Relaxed structures: Ca2ZnP2

In Ca2ZnP2, one Ca atom in 10 was replaced by Na or Ag. All runs used one cell of 25 atoms, in which the atoms and the lattice relaxed.

Na substituting for Ca in Ca2ZnP2 (I4/mmm), 1 in 10, spin-polarized, relaxed in PBEsol (VASP):
{"group": "I4", "cell": {"a": 9.179, "c": 14.867}, "sites": [["Ca", "2a", 0, 0, 0.743], ["Ca", "8c", 0.0995, 0.2974, 0.2377], ["Ca", "8c", 0.1033, 0.2994, 0.5598], ["Na", "2a", 0, 0, 0.0575], ["P", "2a", 0, 0, 0.2592], ["P", "2a", 0, 0, 0.5528], ["P", "8c", 0.099, 0.3005, 0.7523], ["P", "8c", 0.1012, 0.3057, 0.0461], ["Zn", "2a", 0, 0, 0.4056], ["Zn", "8c", 0.1014, 0.3034, 0.8995]]}

Ag substituting for Ca in Ca2ZnP2 (I4/mmm), 1 in 10, relaxed in PBEsol (VASP):
{"group": "I4", "cell": {"a": 9.075, "c": 14.848}, "sites": [["Ag", "2a", 0, 0, 0.068], ["Ca", "2a", 0, 0, 0.7424], ["Ca", "8c", 0.0982, 0.3012, 0.5607], ["Ca", "8c", 0.0996, 0.2954, 0.2381], ["P", "2a", 0, 0, 0.2559], ["P", "2a", 0, 0, 0.5503], ["P", "8c", 0.0932, 0.2832, 0.0461], ["P", "8c", 0.0981, 0.3014, 0.7516], ["Zn", "2a", 0, 0, 0.4025], ["Zn", "8c", 0.0966, 0.2942, 0.8988]]}
